Relaxed structures: VNbN2

In VNbN2 at 10 GPa, every V atom was replaced by Mo or Ru. Each began in the structure of VNbN2, and the atoms and the lattice relaxed at 10 GPa within its symmetry.

MoNbN2 (P3m1), at 10 GPa, relaxed in r2SCAN (VASP):
{"group": "P3m1", "cell": {"a": 3.494, "c": 13.205}, "sites": [["Mo", "1b", "1/3", "2/3", 0.9708], ["Mo", "1c", "2/3", "1/3", 0.162], ["Mo", "1c", "2/3", "1/3", 0.4949], ["N", "1b", "1/3", "2/3", 0.1319], ["N", "1b", "1/3", "2/3", 0.4675], ["N", "1b", "1/3", "2/3", 0.8018], ["N", "1c", "2/3", "1/3", 0.3238], ["N", "1c", "2/3", "1/3", 0.656], ["N", "1c", "2/3", "1/3", 0.9917], ["Nb", "1b", "1/3", "2/3", 0.3037], ["Nb", "1b", "1/3", "2/3", 0.6365], ["Nb", "1c", "2/3", "1/3", 0.8294]]}

MoNbN2 (P3m1), at 10 GPa, relaxed in PBEsol (GPAW):
{"group": "P3m1", "cell": {"a": 3.48, "c": 12.983}, "sites": [["Mo", "1b", "1/3", "2/3", 0.9713], ["Mo", "1c", "2/3", "1/3", 0.1606], ["Mo", "1c", "2/3", "1/3", 0.4925], ["N", "1b", "1/3", "2/3", 0.1337], ["N", "1b", "1/3", "2/3", 0.4699], ["N", "1b", "1/3", "2/3", 0.8045], ["N", "1c", "2/3", "1/3", 0.3229], ["N", "1c", "2/3", "1/3", 0.6548], ["N", "1c", "2/3", "1/3", 0.9906], ["Nb", "1b", "1/3", "2/3", 0.3058], ["Nb", "1b", "1/3", "2/3", 0.6385], ["Nb", "1c", "2/3", "1/3", 0.8251]]}

RuNbN2 (P3m1), at 10 GPa, relaxed in r2SCAN (VASP):
{"group": "P3m1", "cell": {"a": 3.529, "c": 12.822}, "sites": [["N", "1b", "1/3", "2/3", 0.134], ["N", "1b", "1/3", "2/3", 0.4698], ["N", "1b", "1/3", "2/3", 0.8068], ["N", "1c", "2/3", "1/3", 0.3222], ["N", "1c", "2/3", "1/3", 0.6549], ["N", "1c", "2/3", "1/3", 0.9939], ["Nb", "1b", "1/3", "2/3", 0.3015], ["Nb", "1b", "1/3", "2/3", 0.6312], ["Nb", "1c", "2/3", "1/3", 0.8332], ["Ru", "1b", "1/3", "2/3", 0.9728], ["Ru", "1c", "2/3", "1/3", 0.1568], ["Ru", "1c", "2/3", "1/3", 0.493]]}

RuNbN2 (P3m1), at 10 GPa, relaxed in PBEsol (GPAW):
{"group": "P3m1", "cell": {"a": 3.5, "c": 12.709}, "sites": [["N", "1b", "1/3", "2/3", 0.1327], ["N", "1b", "1/3", "2/3", 0.4696], ["N", "1b", "1/3", "2/3", 0.8066], ["N", "1c", "2/3", "1/3", 0.323], ["N", "1c", "2/3", "1/3", 0.6552], ["N", "1c", "2/3", "1/3", 0.9948], ["Nb", "1b", "1/3", "2/3", 0.3021], ["Nb", "1b", "1/3", "2/3", 0.6335], ["Nb", "1c", "2/3", "1/3", 0.8304], ["Ru", "1b", "1/3", "2/3", 0.9716], ["Ru", "1c", "2/3", "1/3", 0.157], ["Ru", "1c", "2/3", "1/3", 0.4935]]}
